Trigonal Al4BN4Sb from first principles

This crystal was modelled from Al4BN4P (R3m; itself made from AlN by substitution) by replacing P by Sb.

How was it computed?
Structure relaxed by r2SCAN in the program VASP. Relaxed separately: PBEsol (VASP) and the machine-learned potential MACE-MPA-0.

Computing times, on virtual CPUs of a shared Intel Xeon server
Method | k-points | One run
r2SCAN (VASP) | 12×12×12 | 4.6 min on 4 CPUs
PBEsol (VASP) | 12×12×12 | 4.5 min on 1 CPU
rSCAN (VASP) | 12×12×12 | 14 min on 2 CPUs
MACE-MPA-0 | n/a | under 1 s on 1 CPU
One run is the wall time to compute the 10-atom cell from scratch, at fixed geometry with those k-points, plus any analysis of its bands, orbitals and charges, which differs between methods.

An atom moved by 1.0 Å as the cell relaxed, so its bonds may not be those that it was built with. A machine-learned potential finds that this structure, once disturbed, distorts and gains at least 71 meV per atom. The density of states is a broadened average over interpolated bands, and can be 20% or more from the value at the Fermi level itself.

What does the calculation predict?
Property | r2SCAN | PBEsol | MACE-MPA-0
Formation energy (eV/atom) | −0.925 | −0.840 | −0.791
Volume per atom (Å³) | 12.51 | 12.21 | 12.15
Bulk modulus (GPa) | n/a | n/a | 113
Density of states at E_F (states/eV per atom) | 0.10 | 0.11 | n/a

It has no band gap in r2SCAN.

What is known of its stability?
At 0 K, MACE-MPA-0 finds no imaginary vibration in a supercell of 40 atoms.

Where are the atoms?
The crystal is trigonal (R3m). Its primitive cell in extended XYZ format, in Å:
10
Lattice="-2.9941 0 0 1.497 -2.593 0 1.497 0.8643 16.112" pbc="T T T"
B 1.497 -0.864 11.606
N 0 0 11.142
N 0 -1.729 8.586
N -1.497 -0.864 6.04
N 0 0 3.507
Al 0 0 1.598
Al 0 0 9.233
Al 0 -1.729 6.692
Al -1.497 -0.864 4.145
Sb 1.497 -0.864 13.982